Relaxed structures: LaC2

In LaC2, every C atom was replaced by Si or I. Each began in the structure of LaC2, and the atoms and the lattice relaxed within its symmetry.

LaSi2 (I4/mmm), unstable to distortion according to a learned potential, relaxed in PBE (CP2K):
{"group": "I4/mmm", "cell": {"a": 4.349, "c": 8.245}, "sites": [["La", "2a", 0, 0, 0], ["Si", "4e", 0, 0, 0.365]]}
